Relaxed structures: Co4InS8

One point defect at a time was put into Co4InS8: In-on-S antisite (4-fold site); Co-on-S antisite (3-fold site). The perfect cell has 26 atoms. Its lattice was held, and the atoms relaxed.

Co4InS8 (F-43m), relaxed in r2SCAN:
{"group": "F-43m", "cell": {"a": 9.713}, "sites": [["Co", "16e", 0.1209, 0.1209, 0.6209], ["In", "4a", 0, 0, 0], ["S", "16e", 0.1083, 0.1083, 0.3917], ["S", "16e", 0.1437, 0.1437, 0.8563]]}

A neutral In-on-S antisite (4-fold site) in Co4InS8 (F-43m), 26-atom cell, relaxed in r2SCAN:
26
Lattice="0 -4.8564 -4.8564 0 -4.8564 4.8564 -9.7127 0 0" pbc="T T T"
Co -3.615 -4.006 -3.753
S -5.839 -3.82 -3.806
S -3.427 -3.354 -1.503
S -6.312 -6.256 -1.408
Co -8.536 -6.026 -1.162
Co -1.166 -3.651 -1.206
S -1.082 -5.873 -1.052
S -8.657 -3.798 -1.058
S -5.839 -1.05 -1.036
Co -3.615 -1.104 -0.85
In -5.014 -4.618 -0.238
S -8.589 -5.889 1.033
S -1.082 -3.804 1.017
Co -1.061 -5.994 1.137
Co -8.536 -3.695 1.17
Co -6.009 -1.225 1.225
S -1.376 -8.286 1.346
S -3.819 -1.296 1.296
In -3.726 -6.28 1.423
S -6.312 -3.449 1.399
S -8.344 -1.397 1.397
S -1.376 -6.202 3.43
S -8.31 -3.467 3.467
Co -6.012 -3.68 3.68
S -3.787 -3.77 3.77
In -9.683 -4.85 4.85

A neutral In-on-S antisite (4-fold site) in Co4InS8 (F-43m), 26-atom cell, relaxed in PBEsol:
26
Lattice="0 -4.8155 -4.8155 0 -4.8155 4.8155 -9.631 0 0" pbc="T T T"
S -5.775 -3.806 -3.79
Co -3.568 -3.96 -3.727
S -3.394 -3.296 -1.52
S -6.282 -6.221 -1.409
Co -1.182 -3.613 -1.202
Co -8.477 -5.998 -1.134
S -1.083 -5.812 -1.027
S -8.613 -3.797 -1.019
S -5.775 -1.026 -1.009
Co -3.568 -1.089 -0.856
In -5 -4.556 -0.26
In -9.607 -0.011 0.011
S -8.481 -5.846 1.031
S -1.083 -3.788 0.996
Co -1.026 -5.962 1.147
Co -8.477 -3.681 1.182
Co -5.964 -1.212 1.212
S -3.784 -1.285 1.285
S -1.367 -8.198 1.352
In -3.616 -6.166 1.35
S -6.282 -3.406 1.406
S -8.271 -1.416 1.416
S -1.367 -6.168 3.383
S -8.235 -3.437 3.437
Co -5.972 -3.641 3.641
S -3.772 -3.734 3.734

A neutral Co-on-S antisite (3-fold site) in Co4InS8 (F-43m), 26-atom cell, spin-polarized, relaxed in r2SCAN:
26
Lattice="0 -4.8564 -4.8564 0 -4.8564 4.8564 -9.7127 0 0" pbc="T T T"
S -5.882 -3.835 -3.786
S -1.407 -3.476 -3.461
S -6.235 -6.267 -1.402
S -3.457 -3.465 -1.392
S -1.407 -1.396 -1.38
Co -8.543 -6.033 -1.182
Co -1.155 -3.683 -1.173
S -1.064 -5.904 -1.069
S -8.656 -3.8 -1.056
S -5.882 -1.07 -1.021
In -4.887 -4.845 -0.011
S -8.678 -5.899 1.043
S -1.064 -3.788 1.048
Co -3.775 -1.077 1.077
Co -3.68 -8.486 1.173
Co -1.188 -6.023 1.167
Co -8.543 -3.674 1.176
Co -6.076 -1.182 1.182
S -3.463 -6.233 1.376
S -6.235 -3.454 1.411
S -8.331 -1.395 1.395
S -8.308 -3.461 3.461
Co -3.68 -6.029 3.63
Co -6.025 -3.703 3.703
S -3.793 -3.82 3.82
In -9.707 -4.84 4.84

A neutral Co-on-S antisite (3-fold site) in Co4InS8 (F-43m), 26-atom cell, spin-polarized, relaxed in PBEsol:
26
Lattice="0 -4.8155 -4.8155 0 -4.8155 4.8155 -9.631 0 0" pbc="T T T"
S -5.831 -3.805 -3.764
S -1.403 -3.431 -3.418
S -6.199 -6.23 -1.398
S -3.408 -3.425 -1.39
S -1.403 -1.398 -1.384
Co -8.465 -5.985 -1.178
Co -1.146 -3.646 -1.169
S -1.038 -5.841 -1.043
S -8.592 -3.783 -1.033
S -5.831 -1.051 -1.01
In -4.84 -4.806 -0.009
S -8.617 -5.838 1.023
S -1.038 -3.773 1.025
Co -3.793 -1.022 1.022
Co -3.648 -8.44 1.168
Co -1.183 -5.98 1.165
Co -8.465 -3.637 1.169
Co -5.994 -1.175 1.175
S -3.417 -6.192 1.376
S -6.199 -3.418 1.414
S -8.252 -1.398 1.398
S -8.224 -3.418 3.418
Co -3.648 -5.984 3.624
Co -5.982 -3.667 3.667
S -3.779 -3.795 3.795
In -9.625 -4.802 4.802
